Crystal record: NiTaP2 (P63/mmc)

This crystal was built from NiMoP2 (P63/mmc) by replacing Mo by Ta.

The geometry is from r2SCAN (our DFT code, 500 eV cutoff) under symmetry constraints. Values from the hybrid HSE06 (our DFT code) follow a separate relaxation.

Computing times, on virtual CPUs of a shared Intel Xeon server
Method | k-points | One run
r2SCAN (our DFT code) | 13×13×4 | 74 s on 1 CPU
r2SCAN+rVV10 (our DFT code) | 13×13×4 | 50 s on 1 CPU
HISS (our DFT code) | 11×11×3 | 49 s on 6 CPUs
HSE06 (our DFT code) | 11×11×3 | 53 s on 6 CPUs
PBEsol+DMFT (w2dynamics) | 16×16×4 | not given
One run is the wall time to compute the 8-atom cell from scratch, at fixed geometry with those k-points, plus any analysis of its bands, orbitals and charges, which differs between methods. DMFT's k-points and times are for primitive cells, which can have fewer atoms, and one run covers its bands and all the iterations of its loop.

The properties listed below are for a state with no moment on Ni. The formation energy's elemental references include orthorhombic P. The resistivity is only the part that phonons cause in a perfect, ordered crystal, by the Boltzmann equation with harmonic phonons and no thermal expansion. In tests, half of 74 compounds measured 1.1 to 2 times r2SCAN's value, or 1.2 to 2.1 times PBEsol's, in part from their defects. A quarter measured more, carbides often several times as much, and a few about a third less than was computed. Spin-orbit coupling is left out, and can matter with Ta: in tests with Ta, W, Re, Ir and Pt, leaving it out put the resistivity 4 to 36% low. The mean over directions is the inverse of the mean conductivity, and is near a polycrystal's value. HSE06 tends to make a metal's bands too wide and its moments too large, so a GGA is often nearer to measurement.

The crystal is hexagonal (P63/mmc). Its primitive cell in POSCAR format:
NiTaP2
1.0
3.3685 0 0
-1.6842 2.9172 0
0 0 11.3631
P Ni Ta
4 2 2
Direct
0.3333 0.6667 0.1076
0.6667 0.3333 0.8924
0.6667 0.3333 0.6076
0.3333 0.6667 0.3924
0 0 0
0 0 0.5
0 0 0.25
0 0 0.75

At 0 K, r2SCAN finds no imaginary vibration in a supercell of 400 atoms.

Property | r2SCAN | HSE06
Formation energy (eV/atom) | −0.753 | −0.791
Volume per atom (Å³) | 13.96 | 13.80
Resistivity from phonons at 300 K (mean over directions), in μΩ cm | 15.9 | n/a

It has no band gap in r2SCAN, and the states at the Fermi level are mainly Ta d and Ni d. It has none in HISS or HSE06 either. VdW-DF2 in the program VASP disagrees on the volume per atom, giving 15.42 Å³. Dynamical mean-field theory (PBEsol+DMFT in w2dynamics; U = 8.5 eV and J = 0.93 eV on Ni d; a static U of 2 eV on P p) describes the paramagnet at 600 K. Such results depend on U and J, and some true Mott insulators stay metals. The paramagnet is a Fermi liquid. It has a mass enhancement of 1.1 and no large unscreened d moment.